Relaxed structures: CaSi

The crystal structure of CaSi was changed from Cmcm to rocksalt, NiAs type or zinc blende. The composition was held, and the atoms and the lattice relaxed within each structure's symmetry.

CaSi (Fm-3m), unstable to distortion according to a learned potential, relaxed in PBE (VASP):
{"group": "Fm-3m", "cell": {"a": 6.062}, "sites": [["Ca", "4a", 0, 0, 0], ["Si", "4b", 0, 0, 0.5]]}

CaSi (P63/mmc), unstable to distortion according to a learned potential, relaxed in PBE (VASP):
{"group": "P6_3/mmc", "cell": {"a": 3.584, "c": 9.068}, "sites": [["Ca", "2a", 0, 0, 0], ["Si", "2c", "1/3", "2/3", 0.25]]}

CaSi (F-43m), unstable to distortion according to a learned potential, relaxed in PBE (VASP):
{"group": "F-43m", "cell": {"a": 6.807}, "sites": [["Ca", "4a", 0, 0, 0], ["Si", "4d", 0.25, 0.25, 0.75]]}
